Relaxed structures: Pt

The outermost plane of Pt on both faces of a (10-10) film of Pt was replaced by Rh, Ag or Ir. The film has 4 atoms in its cell. They relaxed, at the in-plane lattice that an earlier step gave it.

A (10-10) film of Pt, about 10 Å thick, relaxed in PBEsol (our DFT code):
4
Lattice="-1.3735 2.3072 0 -1.3735 -2.3072 0 0 0 21.7231" pbc="T T F"
Pt -1.374 0 7.334
Pt 0 0 9.698
Pt -1.374 0 12.025
Pt 0 0 14.388

A (10-10) film of Pt, about 10 Å thick, relaxed in r2SCAN (VASP):
4
Lattice="-1.3735 2.3072 0 -1.3735 -2.3072 0 0 0 21.7231" pbc="T T F"
Pt -1.374 0 7.288
Pt 0 0 9.683
Pt -1.374 0 12.04
Pt 0 0 14.435

A (10-10) film of Pt, about 10 Å thick, with Rh for the outermost Pt, relaxed in PBEsol (our DFT code):
4
Lattice="-1.3735 2.3072 0 -1.3735 -2.3072 0 0 0 20.0445" pbc="T T F"
Rh -1.374 0 6.574
Pt 0 0 8.845
Pt -1.374 0 11.2
Rh 0 0 13.471

A (10-10) film of Pt, about 10 Å thick, with Rh for the outermost Pt, relaxed in r2SCAN (VASP):
4
Lattice="-1.3735 2.3072 0 -1.3735 -2.3072 0 0 0 20.0445" pbc="T T F"
Rh -1.374 0 6.533
Pt 0 0 8.828
Pt -1.374 0 11.216
Rh 0 0 13.511

A (10-10) film of Pt, about 10 Å thick, with Ag for the outermost Pt, relaxed in PBEsol (our DFT code):
4
Lattice="-1.3735 2.3072 0 -1.3735 -2.3072 0 0 0 20.0445" pbc="T T F"
Ag -1.374 0 6.383
Pt 0 0 8.809
Pt -1.374 0 11.235
Ag 0 0 13.661

A (10-10) film of Pt, about 10 Å thick, with Ag for the outermost Pt, relaxed in r2SCAN (VASP):
4
Lattice="-1.3735 2.3072 0 -1.3735 -2.3072 0 0 0 20.0445" pbc="T T F"
Ag -1.374 0 6.315
Pt 0 0 8.78
Pt -1.374 0 11.265
Ag 0 0 13.73

A (10-10) film of Pt, about 10 Å thick, with Ir for the outermost Pt, relaxed in PBEsol (our DFT code):
4
Lattice="-1.3735 2.3072 0 -1.3735 -2.3072 0 0 0 20.0445" pbc="T T F"
Ir -1.374 0 6.543
Pt 0 0 8.85
Pt -1.374 0 11.195
Ir 0 0 13.501

A (10-10) film of Pt, about 10 Å thick, with Ir for the outermost Pt, relaxed in r2SCAN (VASP):
4
Lattice="-1.3735 2.3072 0 -1.3735 -2.3072 0 0 0 20.0445" pbc="T T F"
Ir -1.374 0 6.509
Pt 0 0 8.838
Pt -1.374 0 11.207
Ir 0 0 13.536
